Relaxed structures: Co5Pd2Ni

The amount of Al in Co5Pd2Ni was varied, by putting it in place of one Co atom (site 2 of 5) in cells of 32 and 8 atoms. In each cell the atoms and the lattice relaxed.

Al substituting for Co (site 2 of 5) in Co5Pd2Ni (R3m), 5% Al, spin-polarized, relaxed in PBEsol:
{"group": "R3m", "cell": {"a": 5.134, "c": 49.299}, "sites": [["Al", "3a", 0, 0, 0.8737], ["Co", "3a", 0, 0, 0.0001], ["Co", "3a", 0, 0, 0.3726], ["Co", "3a", 0, 0, 0.5004], ["Co", "3a", 0, 0, 0.6279], ["Co", "9b", 0.0003, 0.5001, 0.0001], ["Co", "9b", 0.0003, 0.5001, 0.3727], ["Co", "9b", 0.0028, 0.5014, 0.8722], ["Co", "9b", 0.1669, 0.3337, 0.9611], ["Co", "9b", 0.1719, 0.3438, 0.8328], ["Ni", "3a", 0, 0, 0.127], ["Ni", "9b", 0.1669, 0.3338, 0.4606], ["Pd", "3a", 0, 0, 0.25], ["Pd", "3a", 0, 0, 0.75], ["Pd", "9b", 0.0013, 0.5007, 0.2502], ["Pd", "9b", 0.1667, 0.3334, 0.0831]]}

Al substituting for Co (site 2 of 5) in Co5Pd2Ni (R3m), 20% Al, spin-polarized, relaxed in PBEsol:
8
Lattice="-2.6174 0 0 1.3087 -2.2667 0 1.3087 0.7556 16.2111" pbc="T T T"
Al -1.309 -0.756 1.926
Pd 0 -1.511 4.023
Co 0 0 6.224
Co 1.309 -0.756 8.113
Co 0 -1.511 10.022
Pd 0 0 12.156
Ni 1.309 -0.756 14.302
Co 0 -1.511 16.184
